Relaxed structures: NaLiNb2O6

One point defect at a time was put into NaLiNb2O6: Nb-on-Li antisite; Nb vacancy (3-fold site); H interstitial. The perfect cell has 40 atoms. Its lattice was held, and the atoms relaxed.

A neutral Nb-on-Li antisite in NaLiNb2O6 (R3), 40-atom cell, spin-polarized, relaxed in PBE (VASP):
{"group": "R3", "cell": {"a": 10.645, "c": 15.104}, "sites": [["Li", "9b", 0.166, 0.8215, 0.9749], ["Na", "3a", 0, 0, 0.3637], ["Na", "9b", 0.1735, 0.3556, 0.6922], ["Nb", "3a", 0, 0, 0.1527], ["Nb", "3a", 0, 0, 0.6567], ["Nb", "3a", 0, 0, 0.8403], ["Nb", "9b", 0.1628, 0.8266, 0.4815], ["Nb", "9b", 0.1653, 0.335, 0.1887], ["O", "9b", 0.0025, 0.6799, 0.5726], ["O", "9b", 0.0071, 0.1771, 0.5786], ["O", "9b", 0.013, 0.1632, 0.2436], ["O", "9b", 0.0318, 0.3618, 0.0966], ["O", "9b", 0.0402, 0.8665, 0.0947], ["O", "9b", 0.1456, 0.6807, 0.0953], ["O", "9b", 0.1704, 0.1403, 0.7415], ["O", "9b", 0.1708, 0.024, 0.902]]}

A neutral Nb vacancy (3-fold site) in NaLiNb2O6 (R3), 40-atom cell, spin-polarized, relaxed in PBE (VASP):
39
Lattice="0 -6.1462 -5.0347 -5.3227 3.0731 -5.0347 5.3227 3.0731 -5.0347" pbc="T T T"
O 0.918 -1.572 -11.431
O -1.9 0.014 -11.431
O 0.932 1.686 -11.227
Li -2.685 -1.654 -10.964
Li 2.663 -1.46 -10.511
Li -0.244 3.056 -10.459
Na -0.034 0.003 -10.038
O -2.458 -2.165 -9.02
O -1.11 -1.984 -9.019
O 3.78 -1.551 -8.853
O 2.018 -0.071 -8.773
O -0.995 1.812 -8.781
O -0.655 4.094 -8.829
O 1.459 -2.835 -8.594
O 1.694 2.854 -8.564
O -3.284 -0.006 -8.442
Nb -2.597 1.696 -7.794
Nb 2.575 1.41 -7.746
Nb 0.007 -3.246 -7.497
Nb 2.646 -1.678 -7.243
Nb 0.131 3.216 -7.25
Nb -2.809 -1.296 -6.981
O -1.754 -2.857 -6.527
O 0.996 1.589 -6.476
O -1.669 2.9 -6.471
O 0.8 -1.71 -6.416
O 3.252 -0.048 -6.407
O -4.252 1.766 -6.352
O 0.679 -4.606 -6.299
O -1.839 0.143 -6.301
O 3.585 2.816 -6.314
Li 0.095 0.017 -5.606
Na -2.679 1.539 -4.579
Na 2.6 1.63 -4.581
Na 0.043 -3.125 -4.441
O 1.566 -0.209 -3.614
O -0.979 -1.359 -3.487
O -0.67 1.409 -3.46
Nb -0.123 -0.133 -2.187

A neutral H interstitial in NaLiNb2O6 (R3), 40-atom cell, spin-polarized, relaxed in PBE (VASP):
41
Lattice="0 -6.1462 -5.0347 -5.3227 3.0731 -5.0347 5.3227 3.0731 -5.0347" pbc="T T T"
Nb 0.113 -0.153 -12.714
O -1.608 0.149 -11.51
O 0.968 1.423 -11.441
O 0.778 -1.48 -11.312
Li -2.71 -1.584 -10.415
Li 2.474 -1.112 -10.416
Li -0.029 3.14 -10.429
H 4.038 -2.392 -9.64
Na -0.042 0.012 -9.595
O 4.234 -1.865 -8.827
O -1.108 -1.802 -8.653
O -3.204 -0.07 -8.66
O 2.131 -0.06 -8.684
O -0.99 1.822 -8.664
O 1.576 2.85 -8.656
O -0.574 4.501 -8.736
O -3.628 -2.807 -8.602
O 1.649 -2.751 -8.632
Nb -0.022 -3.089 -7.804
Nb -2.639 1.548 -7.833
Nb 2.624 1.549 -7.775
Nb -0.015 3.149 -7.274
Nb -2.655 -1.486 -7.206
Nb 2.637 -1.547 -7.236
O 3.394 0.013 -6.452
O 1.039 1.668 -6.456
O -1.716 2.936 -6.45
O 0.696 -4.568 -6.414
O -1.628 -2.896 -6.389
O 0.973 -1.695 -6.391
O -1.915 0.08 -6.421
O -4.281 1.682 -6.414
O 3.647 2.882 -6.34
Li 0.017 0.101 -5.45
Na 0.015 -3.01 -4.581
Na -2.635 1.53 -4.636
Na 2.604 1.529 -4.612
O -1.016 -1.182 -3.581
O 1.554 -0.273 -3.643
O -0.545 1.478 -3.635
Nb 0.007 -0.022 -2.185
